Orthorhombic WReO6 from first principles

This crystal was built from WMoO6 (Pmma; itself made from WO3 by substitution) by replacing Mo by Re.

How was it computed?
The geometry is from PBEsol (420 eV cutoff) under symmetry constraints. Values from the machine-learned potential MACE-MPA-0 follow a separate relaxation.

Computing times, on virtual CPUs of a shared Intel Xeon (Granite Rapids) server
Method | k-points | One run
PBEsol | 6×8×3 | 1.7 min on 1 CPU
r2SCAN | 6×8×3 | 52 s on 1 CPU
HSE06 | 3×5×2 | 3.2 min on 2 CPUs
MACE-MPA-0 | n/a | under 1 s on 1 CPU
One run is the wall time to compute the 16-atom cell from scratch, at fixed geometry with those k-points, plus any analysis of its bands, orbitals and charges, which differs between methods.

The density of states is a broadened average over interpolated bands, and can be 20% or more from the value at the Fermi level itself.

Where are the atoms?
The crystal is orthorhombic (Pmma). Its primitive cell in POSCAR format:
WReO6
1.0
5.3333 0 0
0 3.7728 0
0 0 10.6714
O Re W
12 2 2
Direct
0.9979 0 0.7469
0.75 0.5 0.6234
0 0 0.5
0.5 0 0.5
0.25 0.5 0.3766
0.4979 0 0.2531
0.0021 0 0.2531
0.75 0.5 0.1276
0 0 0
0.5 0 0
0.25 0.5 0.8724
0.5021 0 0.7469
0.75 0 0.6238
0.25 0 0.3762
0.75 0 0.1256
0.25 0 0.8744

What is known of its stability?
At 0 K, MACE-MPA-0 finds it unstable, with imaginary vibration in a supercell of 64 atoms (down to 35i cm⁻¹).

What does the calculation predict?
Property | PBEsol | MACE-MPA-0
Formation energy (eV/atom) | −1.961 | n/a
Volume per atom (Å³) | 13.42 | 14.00
Bulk modulus (GPa) | n/a | 211
Density of states within 0.4 eV of E_F (states/eV per atom) | 0.13 | n/a

It has no band gap in PBEsol, and the states at the Fermi level are mainly Re d and O p.